Relaxed structures: SrCuO2

Hydrostatic pressure was applied to SrCuO2. The atoms and the lattice relaxed at each pressure.

SrCuO2 (Cmcm), at 5 GPa, relaxed in r2SCAN (VASP):
{"group": "Cmcm", "cell": {"a": 3.483, "b": 16.11, "c": 3.885}, "sites": [["Cu", "4c", 0, 0.4381, 0.75], ["O", "4c", 0, 0.3206, 0.75], ["O", "4c", 0, 0.4451, 0.25], ["Sr", "4c", 0, 0.1681, 0.75]]}

SrCuO2 (Cmcm), at 5 GPa, relaxed in PBEsol (VASP):
{"group": "Cmcm", "cell": {"a": 3.462, "b": 16.0, "c": 3.87}, "sites": [["Cu", "4c", 0, 0.4377, 0.75], ["O", "4c", 0, 0.3201, 0.75], ["O", "4c", 0, 0.445, 0.25], ["Sr", "4c", 0, 0.1682, 0.75]]}

SrCuO2 (Cmcm), at 10 GPa, relaxed in r2SCAN (VASP):
{"group": "Cmcm", "cell": {"a": 3.388, "b": 16.024, "c": 3.853}, "sites": [["Cu", "4c", 0, 0.438, 0.75], ["O", "4c", 0, 0.3203, 0.75], ["O", "4c", 0, 0.4451, 0.25], ["Sr", "4c", 0, 0.1687, 0.75]]}

SrCuO2 (Cmcm), at 10 GPa, relaxed in PBEsol (VASP):
{"group": "Cmcm", "cell": {"a": 3.364, "b": 15.922, "c": 3.837}, "sites": [["Cu", "4c", 0, 0.4376, 0.75], ["O", "4c", 0, 0.3198, 0.75], ["O", "4c", 0, 0.4451, 0.25], ["Sr", "4c", 0, 0.1688, 0.75]]}

SrCuO2 (Cmcm), at 15 GPa, relaxed in r2SCAN (VASP):
{"group": "Cmcm", "cell": {"a": 3.307, "b": 15.943, "c": 3.827}, "sites": [["Cu", "4c", 0, 0.4379, 0.75], ["O", "4c", 0, 0.32, 0.75], ["O", "4c", 0, 0.4453, 0.25], ["Sr", "4c", 0, 0.1692, 0.75]]}

SrCuO2 (Cmcm), at 15 GPa, relaxed in PBEsol (VASP):
{"group": "Cmcm", "cell": {"a": 3.281, "b": 15.846, "c": 3.811}, "sites": [["Cu", "4c", 0, 0.4375, 0.75], ["O", "4c", 0, 0.3195, 0.75], ["O", "4c", 0, 0.4453, 0.25], ["Sr", "4c", 0, 0.1692, 0.75]]}

SrCuO2 (Cmcm), at 20 GPa, relaxed in r2SCAN (VASP):
{"group": "Cmcm", "cell": {"a": 3.235, "b": 15.87, "c": 3.807}, "sites": [["Cu", "4c", 0, 0.4378, 0.75], ["O", "4c", 0, 0.3198, 0.75], ["O", "4c", 0, 0.4454, 0.25], ["Sr", "4c", 0, 0.1696, 0.75]]}

SrCuO2 (Cmcm), at 20 GPa, relaxed in PBEsol (VASP):
{"group": "Cmcm", "cell": {"a": 3.208, "b": 15.777, "c": 3.791}, "sites": [["Cu", "4c", 0, 0.4374, 0.75], ["O", "4c", 0, 0.3193, 0.75], ["O", "4c", 0, 0.4454, 0.25], ["Sr", "4c", 0, 0.1697, 0.75]]}
